Relaxed structures: Ag3Cu

In Ag3Cu, every Cu atom was replaced by Co, Zn or Pd. Each began in the structure of Ag3Cu, and the atoms and the lattice relaxed within its symmetry.

Ag3Co (I4/mmm), spin-polarized, not the ground state, relaxed in PBEsol (our DFT code):
{"group": "I4/mmm", "cell": {"a": 3.965, "c": 7.776}, "sites": [["Ag", "2b", 0, 0, 0.5], ["Ag", "4d", 0, 0.5, 0.25], ["Co", "2a", 0, 0, 0]]}

Ag3Co (I4/mmm), spin-polarized, not the ground state, relaxed in r2SCAN+rVV10 (our DFT code):
{"group": "I4/mmm", "cell": {"a": 3.995, "c": 7.933}, "sites": [["Ag", "2b", 0, 0, 0.5], ["Ag", "4d", 0, 0.5, 0.25], ["Co", "2a", 0, 0, 0]]}

Ag3Co (I4/mmm), spin-polarized, not the ground state, relaxed in HSE06 (our DFT code):
{"group": "I4/mmm", "cell": {"a": 4.061, "c": 8.091}, "sites": [["Ag", "2b", 0, 0, 0.5], ["Ag", "4d", 0, 0.5, 0.25], ["Co", "2a", 0, 0, 0]]}

Ag3Co (I4/mmm), spin-polarized, not the ground state, relaxed in LDA (SIESTA):
{"group": "I4/mmm", "cell": {"a": 3.921, "c": 7.621}, "sites": [["Ag", "2b", 0, 0, 0.5], ["Ag", "4d", 0, 0.5, 0.25], ["Co", "2a", 0, 0, 0]]}

Ag3Zn (I4/mmm), relaxed in r2SCAN (our DFT code):
{"group": "I4/mmm", "cell": {"a": 4.023, "c": 8.14}, "sites": [["Ag", "2b", 0, 0, 0.5], ["Ag", "4d", 0, 0.5, 0.25], ["Zn", "2a", 0, 0, 0]]}

Ag3Zn (I4/mmm), relaxed in PBEsol (our DFT code):
{"group": "I4/mmm", "cell": {"a": 3.982, "c": 8.063}, "sites": [["Ag", "2b", 0, 0, 0.5], ["Ag", "4d", 0, 0.5, 0.25], ["Zn", "2a", 0, 0, 0]]}

Ag3Zn (I4/mmm), relaxed in r2SCAN+rVV10 (our DFT code):
{"group": "I4/mmm", "cell": {"a": 4.002, "c": 8.073}, "sites": [["Ag", "2b", 0, 0, 0.5], ["Ag", "4d", 0, 0.5, 0.25], ["Zn", "2a", 0, 0, 0]]}

Ag3Pd (I4/mmm), relaxed in r2SCAN+rVV10 (our DFT code):
{"group": "I4/mmm", "cell": {"a": 4.056, "c": 7.918}, "sites": [["Ag", "2b", 0, 0, 0.5], ["Ag", "4d", 0, 0.5, 0.25], ["Pd", "2a", 0, 0, 0]]}

Ag3Pd (I4/mmm), held on the lattice of Ag3Cu, relaxed in r2SCAN (our DFT code):
{"group": "I4/mmm", "cell": {"a": 3.987, "c": 7.996}, "sites": [["Ag", "2b", 0, 0, 0.5], ["Ag", "4d", 0, 0.5, 0.25], ["Pd", "2a", 0, 0, 0]]}

Ag3Pd (I4/mmm), held on the lattice of Ag3Cu, relaxed in PBEsol (our DFT code):
{"group": "I4/mmm", "cell": {"a": 3.947, "c": 7.912}, "sites": [["Ag", "2b", 0, 0, 0.5], ["Ag", "4d", 0, 0.5, 0.25], ["Pd", "2a", 0, 0, 0]]}

Ag3Pd (I4/mmm), held on the lattice of Ag3Cu, relaxed in r2SCAN+rVV10 (our DFT code):
{"group": "I4/mmm", "cell": {"a": 3.963, "c": 7.945}, "sites": [["Ag", "2b", 0, 0, 0.5], ["Ag", "4d", 0, 0.5, 0.25], ["Pd", "2a", 0, 0, 0]]}

Ag3Pd (I4/mmm), held on the lattice of Ag3Cu, relaxed in HSE06 (our DFT code):
{"group": "I4/mmm", "cell": {"a": 4.029, "c": 8.079}, "sites": [["Ag", "2b", 0, 0, 0.5], ["Ag", "4d", 0, 0.5, 0.25], ["Pd", "2a", 0, 0, 0]]}
